Crystal record: VZrCN (R3m)

The starting structure is that of ZrN (Fm-3m), with 1/2 of the N replaced by C and 1/2 of the Zr replaced by V in one ordered arrangement.

Quantum ESPRESSO relaxed the cell in PBEsol, with GBRV 1.5 ultrasoft PBEsol pseudopotentials, cutoffs of 50 Ry for the orbitals and 400 Ry for the density, and Gaussian smearing of 0.1 eV. A copy was also relaxed with the machine-learned potential PET-OMat-S and LDA (VASP).

Computing times, on virtual CPUs of a shared server
Method | k-points | One run
PBEsol (Quantum ESPRESSO) | 13×13×13 | 1.8 min on 4 CPUs
LDA (VASP) | 13×13×13 | not given
r2SCAN (VASP) | 13×13×13 | not given
PET-OMat-S | n/a | under 1 s on 1 CPU
One run is the wall time to compute the 4-atom cell from scratch, at fixed geometry with those k-points, plus any analysis of its bands, orbitals and charges, which differs between methods.

The density of states is a broadened average over interpolated bands, and can be 20% or more from the value at the Fermi level itself. The formation energy's elemental references include diamond-cubic C. The Fermi velocity is from interpolated bands, which at times puts it 10 to 20% too low.

The crystal is trigonal (R3m). Its primitive cell in POSCAR format:
VZrCN
1.0
1.5464 2.6785 0
-1.5464 2.6785 0
0 -1.7857 5.011
C N V Zr
1 1 1 1
Direct
0.9913 0.9913 0.974
0.5069 0.5069 0.5206
0.2524 0.2524 0.7571
0.7495 0.7495 0.2484

Property | PBEsol | PET-OMat-S | LDA
Formation energy (eV/atom) | −1.093 | −0.997 | −1.194
Volume per atom (Å³) | 10.38 | 10.75 | 10.21
Bulk modulus (GPa) | n/a | 251 | n/a
Density of states at E_F (states/eV per atom) | 0.44 | n/a | 0.43
Mean Fermi velocity (10⁵ m/s) | 4.1 | n/a | 4.1

It has no band gap in PBEsol, and the states at the Fermi level are mainly V d.

At 0 K, PET-OMat-S finds it unstable, with imaginary vibration in a supercell of 32 atoms (down to 89i cm⁻¹).